Relaxed structures: MoW2Te6

In a sheet of MoW2Te6, every Te atom was replaced by S or Se. Each began in the structure of MoW2Te6, and the atoms and the in-plane lattice relaxed within its symmetry.

A sheet of MoW2Te6, relaxed in PBEsol (VASP):
9
Lattice="0 6.0535 0 -5.2425 -3.0268 0 0 0 16.6379" pbc="T T F"
Te -3.49 -2.015 6.509
Te -1.748 1.003 6.509
Te -0.005 4.038 6.509
Mo -1.748 -1.009 8.319
W -3.495 2.018 8.319
W 0 2.018 8.319
Te -3.49 -2.015 10.129
Te -1.748 1.003 10.129
Te -0.005 4.038 10.129

A sheet of MoW2S6, relaxed in PBEsol (VASP):
9
Lattice="0 5.4472 0 -4.7174 -2.7236 0 0 0 16.1206" pbc="T T F"
S -3.145 -1.816 6.496
S -1.572 0.908 6.496
S 0 3.631 6.496
Mo -1.572 -0.908 8.06
W -3.145 1.816 8.06
W 0 1.816 8.06
S -3.145 -1.816 9.624
S -1.572 0.908 9.624
S 0 3.631 9.624

A sheet of MoW2Se6, relaxed in PBEsol (VASP):
9
Lattice="0 5.6679 0 -4.9085 -2.8339 0 0 0 16.3077" pbc="T T F"
Se -3.271 -1.888 6.483
Se -1.636 0.943 6.483
Se -0.002 3.78 6.483
Mo -1.636 -0.945 8.154
W -3.272 1.889 8.154
W 0 1.889 8.154
Se -3.271 -1.888 9.825
Se -1.636 0.943 9.825
Se -0.002 3.78 9.825
